Trigonal CsRb3KNaAs2 from first principles

This crystal was built from Rb4KNaSb2 (P-6m2) by replacing Sb by As, then replacing 25% of the Rb by Cs in an ordered pattern.

How was it computed?
HSE06: hybrid DFT (VASP), gave the structure
r2SCAN: meta-GGA DFT (VASP), relaxed for itself
PET-OMat-S: machine-learned potential, relaxed for itself
MS1: meta-GGA DFT (VASP), at the HSE06 geometry

Computing times, on virtual CPUs of a shared Intel Xeon server
Method | k-points | One run
HSE06 (VASP) | 3×3×2 | 5.8 min on 8 CPUs
r2SCAN (VASP) | 8×8×4 | 5.2 min on 2 CPUs
MS1 (VASP) | 8×8×4 | 6.8 min on 1 CPU
PET-OMat-S | n/a | under 1 s on 1 CPU
One run is the wall time to compute the 8-atom cell from scratch, at fixed geometry with those k-points, plus any analysis of its bands, orbitals and charges, which differs between methods. Semilocal runs correct the energies, forces and stresses of HSE06 (VASP) for a coarse k-mesh, and a single run's time leaves them out.

MS1 is a meta-GGA “made simple”, with one fitted parameter. MS1 typically makes a semiconductor's gap 0.6 eV too narrow. The HSE06 k-mesh is coarse, which can put its gap about 0.05 eV off.

Where are the atoms?
{"space_group": "P3m1 (No. 156)", "abc_angstrom": [5.71, 5.71, 11.284], "angles": [90, 90, 120], "sites": [["Na", "1c", 0.6667, 0.3333, 0.5107], ["K", "1c", 0.6667, 0.3333, 0.9916], ["Cs", "1a", 0, 0, 0.3382], ["Rb", "1a", 0, 0, 0.6662], ["Rb", "1b", 0.3333, 0.6667, 0.1596], ["Rb", "1b", 0.3333, 0.6667, 0.832], ["As", "1a", 0, 0, 0.9955], ["As", "1b", 0.3333, 0.6667, 0.5061]]}

What does the calculation predict?
Property | HSE06 | r2SCAN | PET-OMat-S | MS1
Band gap (eV) | 0.48 | 0.29 | n/a | 0.38
Formation energy (eV/atom) | −0.335 | −0.439 | −0.293 | n/a
Volume per atom (Å³) | 39.83 | 39.48 | 41.15 | n/a
Bulk modulus (GPa) | n/a | n/a | 11 | n/a

In HSE06 the conduction edge is mainly As s and Rb s. PBEsol in the program VASP disagrees on the band gap, giving 0.00 eV.

What is known of its stability?
At 0 K, PET-OMat-S finds it unstable, with imaginary vibration in a supercell of 32 atoms (down to 33i cm⁻¹).